Relaxed structures: In4N2PAs

In In4N2PAs, a fraction x of the As atoms was replaced by Sb. Every composition used one cell of 16 atoms with 2 of these sites, and the atoms and the lattice relaxed.

In4N2PAs (Cm), relaxed in PBEsol:
{"group": "Cm", "cell": {"a": 6.644, "b": 3.837, "c": 13.118, "beta": 99.74}, "sites": [["As", "2a", 0.0553, 0.5, 0.6653], ["In", "2a", 0.0126, 0, 0.0382], ["In", "2a", 0.2496, 0.5, 0.2489], ["In", "2a", 0.2541, 0, 0.7619], ["In", "2a", 0.4865, 0, 0.4595], ["N", "2a", 0.0683, 0, 0.205], ["N", "2a", 0.3055, 0.5, 0.4168], ["P", "2a", 0.318, 0, 0.9544]]}

In4N2PAs (Cm), relaxed in r2SCAN:
{"group": "Cm", "cell": {"a": 6.695, "b": 3.857, "c": 13.112, "beta": 99.75}, "sites": [["As", "2a", 0.0554, 0.5, 0.6661], ["In", "2a", 0.0125, 0, 0.0374], ["In", "2a", 0.2496, 0.5, 0.2491], ["In", "2a", 0.2539, 0, 0.7607], ["In", "2a", 0.4868, 0, 0.4605], ["N", "2a", 0.0682, 0, 0.2049], ["N", "2a", 0.3056, 0.5, 0.4169], ["P", "2a", 0.3179, 0, 0.9545]]}

In8N4P2SbAs (Cm), relaxed in r2SCAN:
{"group": "Cm", "cell": {"a": 26.451, "b": 3.862, "c": 6.75, "beta": 95.07}, "sites": [["As", "2a", 0.167, 0.5, 0.2222], ["In", "2a", 0.1127, 0.5, 0.8886], ["In", "2a", 0.1172, 0, 0.3594], ["In", "2a", 0.2714, 0.5, 0.2568], ["In", "2a", 0.2762, 0, 0.7592], ["In", "2a", 0.3758, 0, 0.1276], ["In", "2a", 0.3773, 0.5, 0.6227], ["In", "2a", 0.4784, 0.5, 0.9956], ["In", "2a", 0.4813, 0, 0.49], ["N", "2a", 0.2931, 0, 0.1004], ["N", "2a", 0.2946, 0.5, 0.5954], ["N", "2a", 0.3966, 0.5, 0.966], ["N", "2a", 0.3992, 0, 0.4647], ["P", "2a", 0.0186, 0.5, 0.8404], ["P", "2a", 0.0221, 0, 0.3367], ["Sb", "2a", 0.1686, 0, 0.7243]]}

In4N2PSb (Cm), relaxed in PBEsol:
{"group": "Cm", "cell": {"a": 6.669, "b": 3.867, "c": 13.669, "beta": 99.43}, "sites": [["In", "2a", 0.015, 0, 0.0443], ["In", "2a", 0.2484, 0.5, 0.245], ["In", "2a", 0.2594, 0, 0.7806], ["In", "2a", 0.4807, 0, 0.4434], ["N", "2a", 0.0681, 0, 0.2037], ["N", "2a", 0.3023, 0.5, 0.4076], ["P", "2a", 0.3221, 0, 0.9641], ["Sb", "2a", 0.0541, 0.5, 0.6615]]}

In4N2PSb (Cm), relaxed in r2SCAN:
{"group": "Cm", "cell": {"a": 6.753, "b": 3.896, "c": 13.611, "beta": 99.46}, "sites": [["In", "2a", 0.0144, 0, 0.0429], ["In", "2a", 0.2482, 0.5, 0.2451], ["In", "2a", 0.2599, 0, 0.7787], ["In", "2a", 0.4813, 0, 0.445], ["N", "2a", 0.0678, 0, 0.2036], ["N", "2a", 0.3022, 0.5, 0.4078], ["P", "2a", 0.3215, 0, 0.9639], ["Sb", "2a", 0.0547, 0.5, 0.663]]}
